Relaxed structures: CdSe

In CdSe, one Cd atom in 16 was replaced by Al, Ag or In. All runs used one cell of 32 atoms, in which the atoms and the lattice relaxed.

Al substituting for Cd in CdSe (F-43m), 1 in 16, relaxed in PBE (VASP):
{"group": "I-43m", "cell": {"a": 12.391}, "sites": [["Al", "2a", 0, 0, 0], ["Cd", "6b", 0, 0, 0.5], ["Cd", "24g", 0.0026, 0.2483, 0.2483], ["Se", "8c", 0.1147, 0.1147, 0.8853], ["Se", "24g", 0.1237, 0.3734, 0.6266]]}

Ag substituting for Cd in CdSe (F-43m), 1 in 16, spin-polarized, relaxed in PBE (VASP):
{"group": "I-43m", "cell": {"a": 12.375}, "sites": [["Ag", "2a", 0, 0, 0], ["Cd", "6b", 0, 0, 0.5], ["Cd", "24g", 0.002, 0.2488, 0.7512], ["Se", "8c", 0.1232, 0.1232, 0.8768], ["Se", "24g", 0.1249, 0.1249, 0.3744]]}

In substituting for Cd in CdSe (F-43m), 1 in 16, spin-polarized, relaxed in PBE (VASP):
{"group": "I-43m", "cell": {"a": 12.449}, "sites": [["Cd", "6b", 0, 0, 0.5], ["Cd", "24g", 0.0009, 0.2516, 0.2516], ["In", "2a", 0, 0, 0], ["Se", "8c", 0.1274, 0.1274, 0.8726], ["Se", "24g", 0.1246, 0.1246, 0.3747]]}
